Relaxed structures: CdHgSeTe

Films of CdHgSeTe with (11-20) faces were cut to different thicknesses. Each has the bulk's composition, and bare surfaces. Indices refer to the conventional cell of the ordered crystal (P3m1). The in-plane lattice was held at the bulk's, and all atoms relaxed.

The (11-20) surface of CdHgSeTe (P3m1), 4.5 Å film, relaxed in PBEsol (Quantum ESPRESSO):
8
Lattice="7.3094 0 0 0 7.7377 0 0 0 15.2331" pbc="T T F"
Te 4.692 6.326 6.126
Se 1.066 3.965 6.423
Cd 3.474 4.16 7.344
Hg 7.202 6.182 7.25
Cd 3.474 0.291 7.889
Hg 7.202 2.313 7.983
Se 1.066 0.097 8.81
Te 4.692 2.457 9.107

The (11-20) surface of CdHgSeTe (P3m1), 6.7 Å film, relaxed in PBEsol (Quantum ESPRESSO):
12
Lattice="7.3094 0 0 0 7.7377 0 0 0 17.4662" pbc="T T F"
Te 4.601 6.67 6.246
Se 0.98 3.745 6.433
Cd 3.439 4.297 6.963
Hg 7.137 5.985 7.019
Hg 0.304 2.63 8.733
Te 4.701 2.557 8.733
Cd 3.677 7.622 8.733
Se 0.997 7.699 8.733
Hg 7.137 5.985 10.447
Cd 3.439 4.297 10.503
Se 0.98 3.745 11.033
Te 4.601 6.67 11.22

The (11-20) surface of CdHgSeTe (P3m1), 8.9 Å film, relaxed in PBEsol (Quantum ESPRESSO):
16
Lattice="7.3094 0 0 0 7.7377 0 0 0 19.6993" pbc="T T F"
Te 4.602 6.576 6.126
Se 0.967 3.822 6.492
Cd 3.418 4.31 7.114
Hg 7.098 6.047 7.123
Cd 3.64 7.656 8.51
Hg 0.195 2.589 8.667
Te 4.648 2.539 8.842
Se 0.99 7.729 8.768
Se 0.99 3.86 10.931
Te 4.648 6.408 10.857
Hg 0.195 6.458 11.032
Cd 3.64 3.787 11.19
Cd 3.418 0.441 12.585
Hg 7.098 2.178 12.576
Se 0.967 7.691 13.207
Te 4.602 2.707 13.573
